Computed properties of Sn5BiSb4 (I4/mmm)

The starting structure is a calculated one from the Alexandria database (agm006090044).

How was it computed?
We optimised the atoms and lattice with plane-wave r2SCAN in our DFT code, keeping the symmetry. For comparison we relaxed it with PBEsol (our DFT code) and the machine-learned potential PET-OMat-S.

Computing times, on virtual CPUs of a shared AMD EPYC server
Method | k-points | One run
r2SCAN (our DFT code) | 7×7×7 | 89 s on 1 CPU
r2SCAN (VASP) | 7×7×7 | not given
PBEsol (our DFT code) | 7×7×7 | 65 s on 1 CPU
v2-sregTM (VASP) | 7×7×7 | not given
r2SCAN+D3(BJ) (our DFT code) | 7×7×7 | 60 s on 1 CPU
HSE06 (our DFT code) | 7×7×7 | 41 s on 16 CPUs
PET-OMat-S | n/a | under 1 s on 1 CPU
One run is the wall time to compute the 10-atom cell from scratch, at fixed geometry with those k-points, plus any analysis of its bands, orbitals and charges, which differs between methods.

The density of states is a broadened average over interpolated bands, and can be 20% or more from the value at the Fermi level itself.

Where are the atoms?
data_Sn5BiSb4
_symmetry_space_group_name_H-M 'I4/mmm'
_symmetry_Int_Tables_number 139
_cell_length_a 4.366
_cell_length_b 4.366
_cell_length_c 30.824
_cell_angle_alpha 90
_cell_angle_beta 90
_cell_angle_gamma 90
loop_
_atom_site_label
_atom_site_fract_x
_atom_site_fract_y
_atom_site_fract_z
Sn1 0 0 0
Sn2 0 0 0.1996
Sn3 0 0 0.3976
Sb1 0 0 0.1004
Sb2 0 0 0.2994
Bi1 0 0 0.5

What is known of its stability?
At 0 K, PBEsol finds no imaginary vibration at the zone centre, though PET-OMat-S finds a vibration that is very soft or unstable. In r2SCAN it is unstable against its elements.

What does the calculation predict?
Property | r2SCAN | PBEsol | PET-OMat-S
Formation energy (eV/atom) | 0.051 | −0.013 | 0.020
Volume per atom (Å³) | 29.37 | 28.67 | 30.09
Bulk modulus (GPa) | n/a | 58 | 50
Density of states at E_F (states/eV per atom) | 0.52 | 0.55 | n/a
Highest phonon at Γ (cm⁻¹) | n/a | 124 | 124

It has no band gap in r2SCAN, and the states at the Fermi level are mainly Sb p and Sn p. It has none in HSE06 either.